AgCu (P63/mmc)

This crystal was derived from SnCu (P63/mmc) by replacing Sn by Ag.

How was it computed?
r2SCAN: meta-GGA DFT (our DFT code), gave the structure
PBEsol: plane-wave DFT (our DFT code), relaxed for itself

Computing times, on virtual CPUs of a shared AMD EPYC server
Method | k-points | One run
r2SCAN (our DFT code) | 10×10×7 | 24 s on 1 CPU
PBEsol (our DFT code) | 10×10×7 | 18 s on 1 CPU
MS2 (GPAW) | 10×10×7 | not given
TM (VASP) | 10×10×7 | not given
HSE06 (our DFT code) | 8×8×6 | 40 s on 2 CPUs
M06-SX (VASP) | 8×8×6 | not given
One run is the wall time to compute the 4-atom cell from scratch, at fixed geometry with those k-points, plus any analysis of its bands, orbitals and charges, which differs between methods. M06-SX (VASP) takes its exact exchange from every second k-point along each axis.

A machine-learned potential finds that this structure, once disturbed, distorts and gains at least 227 meV per atom. The plasma energy is the unscreened one, from the bands' slopes on the Fermi surface, which was sampled on a fine grid of its own, and not on the k-mesh. It is not the plasmon's energy, which is shifted by transitions between bands. Among metals that have been measured, Drude fits to optical data mostly come within 10% of such values for simple and noble metals. They are up to about 40% lower for transition metals and their compounds, and lower still for strongly correlated ones. The mean over directions is a root mean square. The product ρλ of resistivity and mean free path follows from the Fermi surface alone, which was sampled on a fine grid of its own, and not on the k-mesh. It assumes one mean free path λ for all electrons, and gives neither ρ nor λ by itself. The smaller it is, the less resistivity a thin film's or wire's surfaces add. As a guide to real films it is rough: among metals that have been measured, fits to resistivity against thickness match it for some, and are larger for most, at times tenfold. The mean over directions is a harmonic one.

Where are the atoms?
data_AgCu
_symmetry_space_group_name_H-M 'P63/mmc'
_symmetry_Int_Tables_number 194
_cell_length_a 3.985
_cell_length_b 3.985
_cell_length_c 4.793
_cell_angle_alpha 90
_cell_angle_beta 90
_cell_angle_gamma 120
loop_
_atom_site_label
_atom_site_fract_x
_atom_site_fract_y
_atom_site_fract_z
Cu1 0 0 0
Ag1 0.3333 0.6667 0.25

What does the calculation predict?
Property | r2SCAN | PBEsol
Formation energy (eV/atom) | 0.364 | 0.389
Volume per atom (Å³) | 16.48 | 16.05
Drude plasma energy (mean over directions), in eV | 6.51 | 6.21
Resistivity times mean free path, ρλ (mean over directions), in 10⁻¹⁶ Ω m² | 12.31 | 12.50

It has no band gap in r2SCAN. It has none in HSE06 or M06-SX either.

What has been measured?
A sample of this composition has been made, with a cell that fits Fm-3m (Klement, 1962).

What is known of its stability?
At 0 K, PBEsol finds it unstable against strain, though local-orbital optB88-vdW in the program SIESTA finds no imaginary vibration at the zone centre. In r2SCAN it is unstable against its elements.